Relaxed structures: CaSi

Films of CaSi with (001) faces were cut to different thicknesses. Each has the bulk's composition, and bare surfaces. The in-plane lattice was held at the bulk's, and all atoms relaxed.

CaSi (Cmcm), relaxed in PBE+D3(BJ) (CP2K):
{"group": "Cmcm", "cell": {"a": 4.506, "b": 10.672, "c": 3.861}, "sites": [["Ca", "4c", 0, 0.1406, 0.75], ["Si", "4c", 0, 0.4308, 0.75]]}

The (001) surface of CaSi (Cmcm), 3.9 Å film, relaxed in PBEsol (GPAW):
4
Lattice="5.7887 0.0015 0 -1.7337 4.1295 0 0 0 14.9333" pbc="T T F"
Ca 1.34 0.563 6.42
Si 4.181 1.755 6.633
Si -0.126 2.376 8.3
Ca 2.715 3.568 8.514

The (001) surface of CaSi (Cmcm), 3.9 Å film, relaxed in PBE+D3(BJ) (CP2K):
4
Lattice="5.7923 -0.0116 0 -1.7442 4.1545 0 0 0 14.9333" pbc="T T F"
Ca 1.348 0.566 6.386
Si 4.191 1.759 6.618
Si -0.143 2.384 8.315
Ca 2.701 3.577 8.547

The (001) surface of CaSi (Cmcm), 5.8 Å film, relaxed in PBEsol (GPAW):
6
Lattice="5.7887 0.0015 0 -1.7337 4.1295 0 0 0 16.8666" pbc="T T F"
Ca 1.343 0.564 6.362
Si 4.314 1.811 6.484
Si -0.237 2.329 8.433
Ca 2.648 3.54 8.433
Si 4.314 1.811 10.382
Ca 1.343 0.564 10.505

The (001) surface of CaSi (Cmcm), 5.8 Å film, relaxed in PBE+D3(BJ) (CP2K):
6
Lattice="5.7923 -0.0116 0 -1.7442 4.1545 0 0 0 16.8666" pbc="T T F"
Ca 1.35 0.567 6.303
Si 4.324 1.815 6.465
Si -0.257 2.336 8.433
Ca 2.619 3.543 8.433
Si 4.324 1.815 10.402
Ca 1.35 0.567 10.564

The (001) surface of CaSi (Cmcm), 7.7 Å film, relaxed in PBEsol (GPAW):
8
Lattice="5.7887 0.0015 0 -1.7337 4.1295 0 0 0 18.8" pbc="T T F"
Ca 1.305 0.548 6.298
Si 4.264 1.79 6.424
Si -0.282 2.31 8.366
Ca 2.633 3.534 8.393
Ca 1.422 0.597 10.407
Si 4.337 1.821 10.434
Si -0.209 2.341 12.376
Ca 2.75 3.583 12.502

The (001) surface of CaSi (Cmcm), 7.7 Å film, relaxed in PBE+D3(BJ) (CP2K):
8
Lattice="5.7923 -0.0116 0 -1.7442 4.1545 0 0 0 18.8" pbc="T T F"
Ca 1.319 0.554 6.246
Si 4.279 1.796 6.414
Si -0.285 2.324 8.369
Ca 2.615 3.541 8.386
Ca 1.433 0.602 10.414
Si 4.333 1.819 10.431
Si -0.231 2.346 12.386
Ca 2.729 3.589 12.554

The (001) surface of CaSi (Cmcm), 9.7 Å film, relaxed in PBEsol (GPAW):
10
Lattice="5.7887 0.0015 0 -1.7337 4.1295 0 0 0 20.7333" pbc="T T F"
Ca 1.333 0.56 6.273
Si 4.318 1.813 6.413
Ca 2.668 3.549 8.342
Si -0.239 2.328 8.369
Ca 1.38 0.579 10.367
Si 4.294 1.803 10.367
Si -0.239 2.328 12.364
Ca 2.668 3.549 12.392
Si 4.318 1.813 14.32
Ca 1.333 0.56 14.46

The (001) surface of CaSi (Cmcm), 9.7 Å film, relaxed in PBE+D3(BJ) (CP2K):
10
Lattice="5.7923 -0.0116 0 -1.7442 4.1545 0 0 0 20.7333" pbc="T T F"
Ca 1.343 0.564 6.224
Si 4.329 1.817 6.404
Ca 2.644 3.553 8.337
Si -0.249 2.339 8.376
Ca 1.388 0.583 10.367
Si 4.284 1.798 10.367
Si -0.249 2.339 12.358
Ca 2.644 3.553 12.396
Si 4.329 1.817 14.329
Ca 1.343 0.564 14.509
